Relaxed structures: Zn2SiGeAs4

One point defect at a time was put into Zn2SiGeAs4: Zn vacancy (site 1 of 2); Si-on-Ge antisite; As vacancy. The perfect cell has 40 atoms. Its lattice was held, and the atoms relaxed.

A neutral Zn vacancy (site 1 of 2) in Zn2SiGeAs4 (I-4), 40-atom cell, relaxed in r2SCAN:
{"group": "I-4", "cell": {"a": 12.607, "c": 11.066}, "sites": [["As", "8g", 0.0451, 0.6518, 0.8776], ["As", "8g", 0.0461, 0.1437, 0.106], ["As", "8g", 0.0492, 0.1455, 0.6248], ["As", "8g", 0.0529, 0.65, 0.3768], ["As", "8g", 0.2477, 0.7481, 0.6259], ["Ge", "2d", 0, 0.5, 0.75], ["Ge", "8g", 0.096, 0.8007, 0.2452], ["Si", "2b", 0, 0, 0.5], ["Si", "8g", 0.1017, 0.2983, 0.0014], ["Zn", "2c", 0, 0.5, 0.25], ["Zn", "8g", 0.1, 0.8067, 0.757], ["Zn", "8g", 0.1006, 0.2997, 0.5009]]}

A neutral Zn vacancy (site 1 of 2) in Zn2SiGeAs4 (I-4), 40-atom cell, relaxed in PBE:
{"group": "I-4", "cell": {"a": 12.763, "c": 11.201}, "sites": [["As", "8g", 0.0449, 0.6525, 0.8778], ["As", "8g", 0.0453, 0.1423, 0.1041], ["As", "8g", 0.0487, 0.1458, 0.6247], ["As", "8g", 0.0532, 0.6496, 0.3772], ["As", "8g", 0.2474, 0.7481, 0.626], ["Ge", "2d", 0, 0.5, 0.75], ["Ge", "8g", 0.0958, 0.8008, 0.2452], ["Si", "2b", 0, 0, 0.5], ["Si", "8g", 0.1018, 0.2978, 0.0015], ["Zn", "2c", 0, 0.5, 0.25], ["Zn", "8g", 0.1004, 0.8075, 0.7578], ["Zn", "8g", 0.1007, 0.3, 0.5008]]}

A neutral Zn vacancy (site 1 of 2) in Zn2SiGeAs4 (I-4), 40-atom cell, relaxed in r2SCAN+D3(BJ):
{"group": "I-4", "cell": {"a": 12.541, "c": 11.005}, "sites": [["As", "8g", 0.0451, 0.652, 0.8776], ["As", "8g", 0.0455, 0.142, 0.1048], ["As", "8g", 0.0491, 0.1458, 0.6249], ["As", "8g", 0.0531, 0.65, 0.3767], ["As", "8g", 0.2476, 0.7484, 0.6262], ["Ge", "2d", 0, 0.5, 0.75], ["Ge", "8g", 0.0957, 0.8009, 0.2449], ["Si", "2b", 0, 0, 0.5], ["Si", "8g", 0.1018, 0.2977, 0.0016], ["Zn", "2c", 0, 0.5, 0.25], ["Zn", "8g", 0.1001, 0.8071, 0.7575], ["Zn", "8g", 0.1004, 0.2999, 0.5009]]}

A neutral Si-on-Ge antisite in Zn2SiGeAs4 (I-4), 40-atom cell, relaxed in r2SCAN:
{"group": "I-4", "cell": {"a": 12.607, "c": 11.066}, "sites": [["As", "8g", 0.0443, 0.6475, 0.3737], ["As", "8g", 0.0487, 0.1458, 0.1232], ["As", "8g", 0.0515, 0.1546, 0.6214], ["As", "8g", 0.0536, 0.6491, 0.8781], ["As", "8g", 0.2468, 0.25, 0.3784], ["Ge", "8g", 0.0994, 0.7999, 0.7498], ["Si", "2a", 0, 0, 0], ["Si", "2c", 0, 0.5, 0.25], ["Si", "8g", 0.1001, 0.3008, 0.4988], ["Zn", "2b", 0, 0, 0.5], ["Zn", "2d", 0, 0.5, 0.75], ["Zn", "8g", 0.0997, 0.3008, 0.0022], ["Zn", "8g", 0.101, 0.7993, 0.2502]]}

A neutral Si-on-Ge antisite in Zn2SiGeAs4 (I-4), 40-atom cell, relaxed in PBE:
{"group": "I-4", "cell": {"a": 12.763, "c": 11.201}, "sites": [["As", "8g", 0.0442, 0.6475, 0.3735], ["As", "8g", 0.0482, 0.1457, 0.123], ["As", "8g", 0.0519, 0.1547, 0.621], ["As", "8g", 0.0536, 0.6487, 0.8784], ["As", "8g", 0.247, 0.2502, 0.3788], ["Ge", "8g", 0.0993, 0.7999, 0.7498], ["Si", "2a", 0, 0, 0], ["Si", "2c", 0, 0.5, 0.25], ["Si", "8g", 0.1002, 0.3009, 0.4986], ["Zn", "2b", 0, 0, 0.5], ["Zn", "2d", 0, 0.5, 0.75], ["Zn", "8g", 0.0996, 0.3009, 0.0025], ["Zn", "8g", 0.1011, 0.7992, 0.2503]]}

A neutral Si-on-Ge antisite in Zn2SiGeAs4 (I-4), 40-atom cell, relaxed in r2SCAN+D3(BJ):
{"group": "I-4", "cell": {"a": 12.541, "c": 11.005}, "sites": [["As", "8g", 0.0444, 0.6476, 0.3737], ["As", "8g", 0.0486, 0.146, 0.1232], ["As", "8g", 0.0515, 0.1544, 0.6214], ["As", "8g", 0.0534, 0.649, 0.878], ["As", "8g", 0.247, 0.25, 0.3783], ["Ge", "8g", 0.0994, 0.8, 0.7498], ["Si", "2a", 0, 0, 0], ["Si", "2c", 0, 0.5, 0.25], ["Si", "8g", 0.1001, 0.3008, 0.4988], ["Zn", "2b", 0, 0, 0.5], ["Zn", "2d", 0, 0.5, 0.75], ["Zn", "8g", 0.0997, 0.3008, 0.0022], ["Zn", "8g", 0.101, 0.7993, 0.2503]]}

A neutral As vacancy in Zn2SiGeAs4 (I-4), 40-atom cell, relaxed in r2SCAN:
39
Lattice="8.457 2.819 5.5328 -8.457 -2.819 5.5328 2.819 -8.457 5.5328" pbc="T T T"
Zn -0.044 -2.867 2.755
Ge 2.811 -0.031 2.797
As 1.365 -4.275 4.185
As -1.377 -1.393 4.183
As 4.285 -1.352 4.228
Si 5.76 0.086 5.416
Zn -2.768 -2.899 5.541
Zn 2.813 -2.838 5.55
Si 0.042 -0.046 5.523
Si -0.022 -5.617 5.565
Zn 3.031 -8.263 5.708
As 6.994 -1.392 6.836
As 1.327 -7.049 6.876
As -7.006 -4.325 6.888
As 4.277 -4.293 6.879
As -4.249 -1.446 6.888
As 1.349 -1.435 6.892
As 4.298 1.313 6.856
As -1.324 -4.231 6.969
Zn 2.825 -0.079 8.232
Ge -0.028 -8.513 8.302
Zn -2.833 -5.621 8.293
Zn 2.772 -5.633 8.29
Ge 5.64 -2.832 8.28
Ge -0.236 -2.569 8.514
As 1.385 -4.131 9.641
As -4.126 -9.826 9.651
As -1.424 -7.083 9.703
As 4.169 -7.083 9.694
As 4.202 -1.47 9.704
As 7.05 -4.198 9.769
Zn 0.045 -5.623 11.047
Si 2.814 -2.872 11.023
Si -2.776 -8.465 11.066
Zn 5.623 -5.696 11.105
As 1.502 -7.099 12.409
As 4.19 -4.203 12.424
Zn -0.165 -8.258 13.663
Ge 2.818 -5.63 13.842

A neutral As vacancy in Zn2SiGeAs4 (I-4), 40-atom cell, relaxed in PBE:
39
Lattice="8.5618 2.8539 5.6003 -8.5618 -2.8539 5.6003 2.8539 -8.5618 5.6003" pbc="T T T"
Zn -0.051 -2.904 2.786
Ge 2.848 -0.033 2.834
As 1.374 -4.324 4.24
As -1.391 -1.414 4.239
As 4.342 -1.376 4.287
Si 5.837 0.078 5.477
Si -0.023 -5.69 5.631
Zn -2.799 -2.939 5.612
Zn 2.842 -2.874 5.622
Si 0.043 -0.049 5.591
Zn 3.086 -8.347 5.791
As 7.083 -1.412 6.912
As 4.355 1.318 6.931
As 1.344 -7.129 6.963
As -7.093 -4.384 6.972
As 4.329 -4.349 6.961
As -4.302 -1.461 6.965
As 1.359 -1.454 6.98
As -1.338 -4.29 7.054
Zn 2.859 -0.084 8.329
Ge -0.031 -8.622 8.403
Zn -2.872 -5.691 8.391
Zn 2.807 -5.702 8.393
Ge 5.71 -2.867 8.383
Ge -0.251 -2.603 8.625
As -4.166 -9.941 9.769
As -1.444 -7.164 9.822
As 4.215 -7.17 9.816
As 1.406 -4.178 9.756
As 4.25 -1.483 9.827
As 7.135 -4.253 9.895
Si -2.807 -8.566 11.201
Zn 5.691 -5.775 11.243
Zn 0.054 -5.692 11.176
Si 2.849 -2.907 11.156
As 1.521 -7.187 12.552
As 4.244 -4.252 12.57
Zn -0.179 -8.344 13.817
Ge 2.852 -5.697 14.011

A neutral As vacancy in Zn2SiGeAs4 (I-4), 40-atom cell, relaxed in r2SCAN+D3(BJ):
39
Lattice="8.4125 2.8042 5.5024 -8.4125 -2.8042 5.5024 2.8042 -8.4125 5.5024" pbc="T T T"
Zn -0.045 -2.854 2.741
Ge 2.788 -0.032 2.777
As 1.36 -4.249 4.163
As -1.371 -1.386 4.16
As 4.261 -1.338 4.206
Si 5.741 0.102 5.372
Si -0.022 -5.58 5.541
Zn -2.754 -2.883 5.511
Zn 2.804 -2.823 5.519
Si 0.043 -0.044 5.493
Zn 2.993 -8.246 5.647
As 1.322 -7.018 6.831
As -6.976 -4.306 6.844
As 4.254 -4.273 6.842
As 6.958 -1.381 6.792
As 4.276 1.308 6.814
As -1.318 -4.199 6.943
As -4.222 -1.442 6.857
As 1.345 -1.428 6.855
Zn 2.751 -5.603 8.239
Ge 5.614 -2.817 8.231
Zn 2.816 -0.078 8.184
Ge -0.03 -8.466 8.256
Zn -2.822 -5.589 8.251
Ge -0.241 -2.532 8.48
As -4.103 -9.781 9.597
As 4.144 -7.039 9.638
As 1.37 -4.107 9.585
As -1.419 -7.044 9.651
As 7.016 -4.173 9.719
As 4.183 -1.461 9.65
Si -2.759 -8.425 11.009
Zn 5.593 -5.664 11.042
Zn 0.047 -5.598 10.99
Si 2.799 -2.86 10.96
As 1.492 -7.067 12.348
As 4.17 -4.181 12.357
Zn -0.144 -8.238 13.616
Ge 2.805 -5.601 13.767
